Relaxed structures: Pb2TiSnO6

In Pb2TiSnO6, every Ti atom was replaced by Zr, Nb or Hf. Each began in the structure of Pb2TiSnO6, and the atoms and the lattice relaxed within its symmetry.

Pb2HfSnO6 (P4/mmm), held on the lattice of Pb2TiSnO6, relaxed in PBE (VASP):
{"group": "P4/mmm", "cell": {"a": 4.06, "c": 8.061}, "sites": [["Hf", "1c", 0.5, 0.5, 0], ["O", "2e", 0, 0.5, 0.5], ["O", "2f", 0, 0.5, 0], ["O", "2h", 0.5, 0.5, 0.2515], ["Pb", "2g", 0, 0, 0.252], ["Sn", "1d", 0.5, 0.5, 0.5]]}
